Trigonal Cu2Ni3Ge2 from first principles

The starting structure is a calculated one from the Alexandria database (agm005557774).

Method
Structure relaxed by r2SCAN in our DFT code. Also run on that structure: the hybrid HSE06 (our DFT code). Relaxed separately: PBEsol (our DFT code) and the machine-learned potential MACE-MPA-0.

Computing times, on virtual CPUs of a shared AMD EPYC server
Method | k-points | One run
r2SCAN (our DFT code) | 11×11×11 | 1.7 min on 1 CPU
r2SCAN (VASP) | 11×11×11 | not given
PBEsol (our DFT code) | 11×11×11 | 63 s on 1 CPU
r2SCAN+rVV10 (our DFT code) | 11×11×11 | 61 s on 1 CPU
HSE06 (our DFT code) | 10×10×10 | 50 s on 12 CPUs
HSE12s (our DFT code) | 10×10×10 | 53 s on 12 CPUs
MACE-MPA-0 | n/a | under 1 s on 1 CPU
One run is the wall time to compute the 7-atom cell from scratch, at fixed geometry with those k-points, plus any analysis of its bands, orbitals and charges, which differs between methods.

The properties listed below are for a state with no moment on Ni. HSE06 tends to make a metal's bands too wide and its moments too large, so a GGA is often nearer to measurement. The density of states is a broadened average over interpolated bands, and can be 20% or more from the value at the Fermi level itself.

Structure
data_Cu2Ni3Ge2
_symmetry_space_group_name_H-M 'R-3m'
_symmetry_Int_Tables_number 166
_cell_length_a 3.963
_cell_length_b 3.963
_cell_length_c 18.67
_cell_angle_alpha 90
_cell_angle_beta 90
_cell_angle_gamma 120
loop_
_atom_site_label
_atom_site_fract_x
_atom_site_fract_y
_atom_site_fract_z
Ni1 0 0 0
Ni2 0 0 0.2709
Cu1 0 0 0.1352
Ge1 0 0 0.4041

Stability
At 0 K, PBEsol finds no imaginary vibration at the zone centre.

Properties
Property | r2SCAN | HSE06 | PBEsol | MACE-MPA-0
Formation energy (eV/atom) | −0.128 | n/a | −0.203 | −0.165
Volume per atom (Å³) | 12.09 | n/a | 11.95 | 12.60
Bulk modulus (GPa) | n/a | n/a | 165 | 139
Density of states at E_F (states/eV per atom) | 0.43 | 0.31 | 0.46 | n/a
Shear modulus (GPa) | n/a | n/a | 48 | 41
Debye temperature from elasticity (K) | n/a | n/a | 340 | 319
Highest phonon at Γ (cm⁻¹) | n/a | n/a | 300 | 274

It has no band gap in r2SCAN. It has none in HSE06 or HSE12s either.